Relaxed structures: Ta3Nb2Mo2P7

One point defect at a time was put into Ta3Nb2Mo2P7: P vacancy (site 6 of 7); Mo vacancy (site 1 of 2). The perfect cell has 42 atoms. Its lattice was held, and the atoms relaxed.

Ta3Nb2Mo2P7 (P3m1), relaxed in r2SCAN:
{"group": "P3m1", "cell": {"a": 3.297, "c": 22.959}, "sites": [["Mo", "1a", 0, 0, 0.2878], ["Mo", "1a", 0, 0, 0.5695], ["Nb", "1a", 0, 0, 0.1467], ["Nb", "1a", 0, 0, 0.8558], ["P", "1b", "1/3", "2/3", 0.074], ["P", "1b", "1/3", "2/3", 0.2193], ["P", "1b", "1/3", "2/3", 0.3562], ["P", "1b", "1/3", "2/3", 0.501], ["P", "1b", "1/3", "2/3", 0.6381], ["P", "1b", "1/3", "2/3", 0.7827], ["P", "1b", "1/3", "2/3", 0.9287], ["Ta", "1a", 0, 0, 0.0012], ["Ta", "1a", 0, 0, 0.4287], ["Ta", "1a", 0, 0, 0.7103]]}

Ta3Nb2Mo2P7 (P3m1), relaxed in PBEsol:
{"group": "P3m1", "cell": {"a": 3.261, "c": 22.946}, "sites": [["Mo", "1a", 0, 0, 0.2877], ["Mo", "1a", 0, 0, 0.5695], ["Nb", "1a", 0, 0, 0.1467], ["Nb", "1a", 0, 0, 0.8558], ["P", "1b", "1/3", "2/3", 0.0742], ["P", "1b", "1/3", "2/3", 0.2192], ["P", "1b", "1/3", "2/3", 0.356], ["P", "1b", "1/3", "2/3", 0.501], ["P", "1b", "1/3", "2/3", 0.6381], ["P", "1b", "1/3", "2/3", 0.783], ["P", "1b", "1/3", "2/3", 0.9285], ["Ta", "1a", 0, 0, 0.0013], ["Ta", "1a", 0, 0, 0.4286], ["Ta", "1a", 0, 0, 0.7104]]}

A neutral P vacancy (site 6 of 7) in Ta3Nb2Mo2P7 (P3m1), 42-atom cell, relaxed in r2SCAN:
{"group": "P31m", "cell": {"a": 5.711, "c": 22.959}, "sites": [["Mo", "3c", 0, 0.3323, 0.4296], ["Mo", "3c", 0, 0.3334, 0.7122], ["Nb", "3c", 0, 0.3331, 0.1444], ["Nb", "3c", 0, 0.3334, 0.8537], ["P", "1a", 0, 0, 0.0734], ["P", "1a", 0, 0, 0.359], ["P", "1a", 0, 0, 0.498], ["P", "1a", 0, 0, 0.6437], ["P", "1a", 0, 0, 0.7812], ["P", "1a", 0, 0, 0.9269], ["P", "2b", "1/3", "2/3", 0.073], ["P", "2b", "1/3", "2/3", 0.217], ["P", "2b", "1/3", "2/3", 0.3603], ["P", "2b", "1/3", "2/3", 0.498], ["P", "2b", "1/3", "2/3", 0.6436], ["P", "2b", "1/3", "2/3", 0.7811], ["P", "2b", "1/3", "2/3", 0.9272], ["Ta", "3c", 0, 0.3329, 0.9996], ["Ta", "3c", 0, 0.3334, 0.5709], ["Ta", "3c", 0, 0.335, 0.2897]]}

A neutral P vacancy (site 6 of 7) in Ta3Nb2Mo2P7 (P3m1), 42-atom cell, relaxed in PBEsol:
{"group": "P31m", "cell": {"a": 5.649, "c": 22.946}, "sites": [["Mo", "3c", 0, 0.3325, 0.4295], ["Mo", "3c", 0, 0.3334, 0.7124], ["Nb", "3c", 0, 0.3314, 0.1447], ["Nb", "3c", 0, 0.3334, 0.8537], ["P", "1a", 0, 0, 0.0731], ["P", "1a", 0, 0, 0.3596], ["P", "1a", 0, 0, 0.4979], ["P", "1a", 0, 0, 0.6438], ["P", "1a", 0, 0, 0.7813], ["P", "1a", 0, 0, 0.9267], ["P", "2b", "1/3", "2/3", 0.0733], ["P", "2b", "1/3", "2/3", 0.2167], ["P", "2b", "1/3", "2/3", 0.3601], ["P", "2b", "1/3", "2/3", 0.4979], ["P", "2b", "1/3", "2/3", 0.6438], ["P", "2b", "1/3", "2/3", 0.7812], ["P", "2b", "1/3", "2/3", 0.9269], ["Ta", "3c", 0, 0.333, 0.2892], ["Ta", "3c", 0, 0.3331, 0.9997], ["Ta", "3c", 0, 0.3334, 0.5709]]}

A neutral Mo vacancy (site 1 of 2) in Ta3Nb2Mo2P7 (P3m1), 42-atom cell, relaxed in r2SCAN:
{"group": "P31m", "cell": {"a": 5.711, "c": 22.959}, "sites": [["Mo", "1a", 0, 0, 0.4312], ["Mo", "2b", "1/3", "2/3", 0.4312], ["Mo", "2b", "1/3", "2/3", 0.7123], ["Nb", "1a", 0, 0, 0.1438], ["Nb", "1a", 0, 0, 0.851], ["Nb", "2b", "1/3", "2/3", 0.1438], ["Nb", "2b", "1/3", "2/3", 0.851], ["P", "3c", 0, 0.6653, 0.9256], ["P", "3c", 0, 0.6661, 0.4993], ["P", "3c", 0, 0.6666, 0.2174], ["P", "3c", 0, 0.6668, 0.0711], ["P", "3c", 0, 0.6669, 0.3622], ["P", "3c", 0, 0.675, 0.78], ["P", "3c", 0, 0.6753, 0.6448], ["Ta", "1a", 0, 0, 0.2897], ["Ta", "1a", 0, 0, 0.5735], ["Ta", "1a", 0, 0, 0.9976], ["Ta", "2b", "1/3", "2/3", 0.2899], ["Ta", "2b", "1/3", "2/3", 0.5737], ["Ta", "2b", "1/3", "2/3", 0.9978]]}

A neutral Mo vacancy (site 1 of 2) in Ta3Nb2Mo2P7 (P3m1), 42-atom cell, relaxed in PBEsol:
{"group": "P31m", "cell": {"a": 5.649, "c": 22.946}, "sites": [["Mo", "1a", 0, 0, 0.4313], ["Mo", "2b", "1/3", "2/3", 0.4313], ["Mo", "2b", "1/3", "2/3", 0.7124], ["Nb", "1a", 0, 0, 0.1438], ["Nb", "1a", 0, 0, 0.8516], ["Nb", "2b", "1/3", "2/3", 0.1438], ["Nb", "2b", "1/3", "2/3", 0.8507], ["P", "3c", 0, 0.6646, 0.9251], ["P", "3c", 0, 0.6655, 0.4996], ["P", "3c", 0, 0.6665, 0.2171], ["P", "3c", 0, 0.6669, 0.0711], ["P", "3c", 0, 0.667, 0.3624], ["P", "3c", 0, 0.6786, 0.7795], ["P", "3c", 0, 0.6791, 0.6457], ["Ta", "1a", 0, 0, 0.2896], ["Ta", "1a", 0, 0, 0.573], ["Ta", "1a", 0, 0, 0.9974], ["Ta", "2b", "1/3", "2/3", 0.2898], ["Ta", "2b", "1/3", "2/3", 0.5741], ["Ta", "2b", "1/3", "2/3", 0.9977]]}
